Relaxed structures: Cd4STe3

In Cd4STe3, a fraction x of the Cd atoms was replaced by Zn. Every composition used one cell of 8 atoms with 4 of these sites, and the atoms and the lattice relaxed.

Cd4STe3 (P-43m), relaxed in HSE06 (VASP):
{"group": "P-43m", "cell": {"a": 6.393}, "sites": [["Cd", "4e", 0.2647, 0.2647, 0.7353], ["S", "1b", 0.5, 0.5, 0.5], ["Te", "3d", 0, 0, 0.5]]}

ZnCd3STe3 (R3m), relaxed in HSE06 (VASP):
{"group": "R3m", "cell": {"a": 8.912, "c": 10.83}, "sites": [["Cd", "9b", 0.0176, 0.5088, 0.2433], ["S", "3a", 0, 0, 0.4901], ["Te", "9b", 0.1741, 0.3483, 0.8372], ["Zn", "3a", 0, 0, 0.2684]]}

ZnCd3STe3 (R3m), relaxed in r2SCAN (VASP):
{"group": "R3m", "cell": {"a": 8.899, "c": 10.799}, "sites": [["Cd", "9b", 0.0187, 0.5093, 0.2436], ["S", "3a", 0, 0, 0.4884], ["Te", "9b", 0.1743, 0.3485, 0.8379], ["Zn", "3a", 0, 0, 0.2671]]}

Zn2Cd2STe3 (Cmm2), relaxed in PBEsol (Quantum ESPRESSO):
{"group": "Cmm2", "cell": {"a": 8.564, "b": 8.648, "c": 6.163}, "sites": [["Cd", "4e", 0, 0.2636, 0.2665], ["S", "2b", 0, 0.5, 0.5211], ["Te", "2a", 0, 0, 0.5212], ["Te", "4c", 0.25, 0.25, 0.9774], ["Zn", "4d", 0.2313, 0.5, 0.735]]}

Zn2Cd2STe3 (Cmm2), relaxed in r2SCAN (VASP):
{"group": "Cmm2", "cell": {"a": 8.625, "b": 8.714, "c": 6.222}, "sites": [["Cd", "4e", 0, 0.2632, 0.266], ["S", "2b", 0, 0.5, 0.5219], ["Te", "2a", 0, 0, 0.5209], ["Te", "4c", 0.25, 0.25, 0.9769], ["Zn", "4d", 0.2311, 0.5, 0.7357]]}

Zn3CdSTe3 (R3m), relaxed in HSE06 (VASP):
{"group": "R3m", "cell": {"a": 8.566, "c": 10.563}, "sites": [["Cd", "3a", 0, 0, 0.7345], ["S", "3a", 0, 0, 0.4894], ["Te", "9b", 0.1729, 0.3458, 0.8375], ["Zn", "9b", 0.1774, 0.3547, 0.0879]]}

Zn3CdSTe3 (R3m), relaxed in PBEsol (Quantum ESPRESSO):
{"group": "R3m", "cell": {"a": 8.467, "c": 10.448}, "sites": [["Cd", "3a", 0, 0, 0.7334], ["S", "3a", 0, 0, 0.4887], ["Te", "9b", 0.1731, 0.3462, 0.8378], ["Zn", "9b", 0.1777, 0.3554, 0.0882]]}

Zn4STe3 (P-43m), relaxed in HSE06 (VASP):
{"group": "P-43m", "cell": {"a": 5.964}, "sites": [["S", "1b", 0.5, 0.5, 0.5], ["Te", "3d", 0, 0, 0.5], ["Zn", "4e", 0.2658, 0.2658, 0.7342]]}
